Crystal record: Cs2AgBiI5Br (I4mm)

Cs2AgBiI5Br was derived from Cs2AgBiBr6 (Fm-3m) by replacing 83.3% of the Br by I in an ordered pattern.

Structure relaxed by PBEsol in the program VASP. Also run on that structure: the hybrid HSE06@PBE (GPAW).

Computing times, on virtual CPUs of a shared server
Method | k-points | One run
PBEsol (VASP) | 4×4×4 | not given
HSE06@PBE (GPAW) | 2×2×2 | 76 s on 4 CPUs
One run is the wall time to compute the 10-atom cell from scratch, at fixed geometry with those k-points, plus any analysis of its bands, orbitals and charges, which differs between methods.

A machine-learned potential finds that this structure, once disturbed, distorts and gains at least 13 meV per atom. Spin-orbit coupling is left out of the properties listed below, though the crystal holds Bi and I. The formation energy's elemental references include the Br2 molecule and the I2 molecule.

The crystal is tetragonal (I4mm). Its primitive cell in extended XYZ format, in Å:
10
Lattice="0 5.8021 5.9622 5.9622 0 5.9622 5.9622 5.8021 0" pbc="T T T"
I 3.051 5.789 5.962
I 5.962 5.789 3.051
I 8.874 5.789 5.962
I 5.962 2.966 5.962
I 5.962 5.789 8.874
Br 5.962 8.675 5.962
Ag 5.962 5.916 5.962
Cs 8.943 8.681 8.943
Cs 2.981 2.879 2.981
Bi 5.962 11.549 5.962

Ag has 1 Br at 2.76 and 5 I at 2.91 to 2.95 Å; Bi has 1 Br at 2.87 and 5 I at 3.02 to 3.05 Å.

At 0 K, PBEsol finds a vibration that is very soft or unstable.

Property | Method and value
Band gap (eV) | PBEsol gives 0.68, HSE06@PBE gives 1.40
Formation energy (eV/atom) | PBEsol gives −1.075
Volume per atom (Å³) | PBEsol gives 41.25
Bulk modulus (GPa) | PBEsol gives 23
Harmonic-mean electron mass (m_e) | PBEsol gives 0.211
Harmonic-mean hole mass (m_e) | PBEsol gives 0.31
Long-wavelength refractive index | PBEsol gives 2.66
Shear modulus (GPa) | PBEsol gives 9

In PBEsol the gap is indirect; the valence edge is mainly I p and Ag d; the conduction edge is mainly Bi p and Ag s.